Crystal record: NaCuS (Cmcm)

NaCuS was built from AgCuS (Pmc21) by replacing Ag by Na.

Method
VASP relaxed the cell in PBEsol, with PBE PAW potentials (Na_pv, S, Cu), a 520 eV cutoff, Gaussian smearing of 0.1 eV. That geometry also served for the hybrid HSE06 (VASP) and r2SCAN (VASP). A copy was also relaxed with the machine-learned potential MACE-MPA-0.

Computing times, on virtual CPUs of a shared AMD EPYC server
Method | k-points | One run
PBEsol (VASP) | 9×5×4 | 4.4 min on 2 CPUs
r2SCAN (VASP) | 9×5×4 | 5.8 min on 6 CPUs
HSE06 (VASP) | 5×3×3 | 15 min on 16 CPUs
MACE-MPA-0 | n/a | under 1 s on 1 CPU
One run is the wall time to compute the 12-atom cell from scratch, at fixed geometry with those k-points, plus any analysis of its bands, orbitals and charges, which differs between methods.

An atom moved by 0.9 Å as the cell relaxed, so its bonds may not be those that it was built with. To within 0.02 Å, the relaxed crystal has the higher symmetry P63/mmc. In a test of crystals so near a higher symmetry, about one in twenty had stopped over 1 meV per atom short of its minimum. The formation energy's elemental references include the S8 molecule.

Structure
data_NaCuS
_symmetry_space_group_name_H-M 'Cmcm'
_symmetry_Int_Tables_number 63
_cell_length_a 3.872
_cell_length_b 6.705
_cell_length_c 8.123
_cell_angle_alpha 90
_cell_angle_beta 90
_cell_angle_gamma 90
loop_
_atom_site_label
_atom_site_fract_x
_atom_site_fract_y
_atom_site_fract_z
S1 0 0.333 0.25
Cu1 0 0.6663 0.25
Na1 0 0 0

Properties
Property | Method and value
Band gap (eV) | PBEsol gives 0.32, HSE06 gives 1.52, r2SCAN gives 0.78
Formation energy (eV/atom) | PBEsol gives −0.678, MACE-MPA-0 gives −0.665
Volume per atom (Å³) | PBEsol gives 17.58, MACE-MPA-0 gives 18.72
Bulk modulus (GPa) | MACE-MPA-0 gives 39
Harmonic-mean electron mass (m_e) | PBEsol gives 0.092, r2SCAN gives 0.169
Harmonic-mean hole mass (m_e) | PBEsol gives 0.17, r2SCAN gives 0.30

In PBEsol the valence edge is mainly Cu d and S p; the conduction edge is mainly S s and Cu d.

Stability
At 0 K, MACE-MPA-0 finds no imaginary vibration in a supercell of 48 atoms.